Relaxed structures: Al3PAsSb

Hydrostatic pressure was applied to Al3PAsSb. The atoms and the lattice relaxed at each pressure.

Al3PAsSb (P3m1), relaxed in PBE (VASP):
{"group": "P3m1", "cell": {"a": 4.113, "c": 10.112}, "sites": [["Al", "1a", 0, 0, 0.6734], ["Al", "1b", "1/3", "2/3", 0.9792], ["Al", "1c", "2/3", "1/3", 0.3491], ["As", "1c", "2/3", "1/3", 0.5942], ["P", "1a", 0, 0, 0.9098], ["Sb", "1b", "1/3", "2/3", 0.2442]]}

Al3PAsSb (P3m1), relaxed in PBEsol+D3 (SIESTA):
{"group": "P3m1", "cell": {"a": 4.076, "c": 10.016}, "sites": [["Al", "1a", 0, 0, 0.6731], ["Al", "1b", "1/3", "2/3", 0.9793], ["Al", "1c", "2/3", "1/3", 0.349], ["As", "1c", "2/3", "1/3", 0.5945], ["P", "1a", 0, 0, 0.9103], ["Sb", "1b", "1/3", "2/3", 0.2438]]}

Al3PAsSb (P3m1), at 2 GPa, relaxed in PBE (VASP):
{"group": "P3m1", "cell": {"a": 4.072, "c": 10.017}, "sites": [["Al", "1a", 0, 0, 0.6735], ["Al", "1b", "1/3", "2/3", 0.9788], ["Al", "1c", "2/3", "1/3", 0.3495], ["As", "1c", "2/3", "1/3", 0.5945], ["P", "1a", 0, 0, 0.9102], ["Sb", "1b", "1/3", "2/3", 0.2435]]}

Al3PAsSb (P3m1), at 4 GPa, relaxed in PBE (VASP):
{"group": "P3m1", "cell": {"a": 4.035, "c": 9.934}, "sites": [["Al", "1a", 0, 0, 0.6736], ["Al", "1b", "1/3", "2/3", 0.9784], ["Al", "1c", "2/3", "1/3", 0.3498], ["As", "1c", "2/3", "1/3", 0.5948], ["P", "1a", 0, 0, 0.9105], ["Sb", "1b", "1/3", "2/3", 0.2429]]}

Al3PAsSb (P3m1), at 6 GPa, relaxed in PBE (VASP):
{"group": "P3m1", "cell": {"a": 4.002, "c": 9.859}, "sites": [["Al", "1a", 0, 0, 0.6737], ["Al", "1b", "1/3", "2/3", 0.9781], ["Al", "1c", "2/3", "1/3", 0.3501], ["As", "1c", "2/3", "1/3", 0.595], ["P", "1a", 0, 0, 0.9108], ["Sb", "1b", "1/3", "2/3", 0.2423]]}

Al3PAsSb (P3m1), at 8 GPa, relaxed in PBE (VASP):
{"group": "P3m1", "cell": {"a": 3.973, "c": 9.79}, "sites": [["Al", "1a", 0, 0, 0.6738], ["Al", "1b", "1/3", "2/3", 0.9777], ["Al", "1c", "2/3", "1/3", 0.3504], ["As", "1c", "2/3", "1/3", 0.5953], ["P", "1a", 0, 0, 0.9111], ["Sb", "1b", "1/3", "2/3", 0.2418]]}

Al3PAsSb (P3m1), at 8 GPa, relaxed in r2SCAN (VASP):
{"group": "P3m1", "cell": {"a": 3.953, "c": 9.743}, "sites": [["Al", "1a", 0, 0, 0.6732], ["Al", "1b", "1/3", "2/3", 0.9781], ["Al", "1c", "2/3", "1/3", 0.3507], ["As", "1c", "2/3", "1/3", 0.5951], ["P", "1a", 0, 0, 0.9107], ["Sb", "1b", "1/3", "2/3", 0.2423]]}

Al3PAsSb (P3m1), at 8 GPa, relaxed in PBEsol+D3 (SIESTA):
{"group": "P3m1", "cell": {"a": 3.945, "c": 9.718}, "sites": [["Al", "1a", 0, 0, 0.6736], ["Al", "1b", "1/3", "2/3", 0.9776], ["Al", "1c", "2/3", "1/3", 0.3504], ["As", "1c", "2/3", "1/3", 0.5955], ["P", "1a", 0, 0, 0.9115], ["Sb", "1b", "1/3", "2/3", 0.2414]]}
